Crystal record: Li2TlBiI4Br2 (P1)

Li2TlBiI4Br2 was derived from Na2TlBiI6 (R3) by replacing 33.3% of the I by Br in an ordered pattern, then replacing Na by Li.

How was it computed?
The geometry is from r2SCAN (our DFT code, 500 eV cutoff). Single-point runs followed with the hybrid HSE06 (our DFT code).

Computing times, on virtual CPUs of a shared AMD EPYC server
Method | k-points | One run
r2SCAN (our DFT code) | 4×4×4 | 3 min on 1 CPU
HSE06 (our DFT code) | 2×2×2 | 58 s on 1 CPU
DD-PBE0 (our DFT code) | 2×2×2 | 62 s on 1 CPU
One run is the wall time to compute the 10-atom cell from scratch, at fixed geometry with those k-points, plus any analysis of its bands, orbitals and charges, which differs between methods. One run of DD-PBE0 (our DFT code) leaves out the run for its permittivity.

An atom moved by 3.0 Å as the cell relaxed, so its bonds may not be those that it was built with. The cell's proportions changed by 24% as it relaxed. Spin-orbit coupling is left out of the properties listed below, though the crystal holds Bi, I and Tl. The formation energy's elemental references include the Br2 molecule and the I2 molecule.

Where are the atoms?
data_Li2TlBiI4Br2
_symmetry_space_group_name_H-M 'P1'
_symmetry_Int_Tables_number 1
_cell_length_a 7.375
_cell_length_b 7.383
_cell_length_c 9.017
_cell_angle_alpha 68.45
_cell_angle_beta 66.93
_cell_angle_gamma 60.07
loop_
_atom_site_label
_atom_site_fract_x
_atom_site_fract_y
_atom_site_fract_z
Li1 0.0117 0.0178 0.9486
Li2 0.3628 0.3304 0.9335
I1 0.0989 0.744 0.7235
I2 0.7506 0.4224 0.7185
Br1 0.3932 0.082 0.7648
Br2 0.6249 0.9851 0.1179
I3 0.9356 0.2918 0.1657
I4 0.2628 0.6325 0.1645
Tl1 0.2397 0.1628 0.4411
Bi1 0.6795 0.6908 0.9429

What does the calculation predict?
Band gap (eV): r2SCAN gives 2.81, HSE06 gives 3.13
Formation energy (eV/atom): r2SCAN gives −1.143
Volume per atom (Å³): r2SCAN gives 38.23
Mean static permittivity: r2SCAN gives 14.8

In r2SCAN the gap is indirect. Local-orbital PBEsol+D3(BJ) in the program SIESTA disagrees on the volume per atom, giving 33.56 Å³. Local-orbital rev-vdW-DF2 in the program CP2K has no result, as it failed a test of convergence.

What is known of its stability?
At 0 K, r2SCAN finds no imaginary vibration at the zone centre.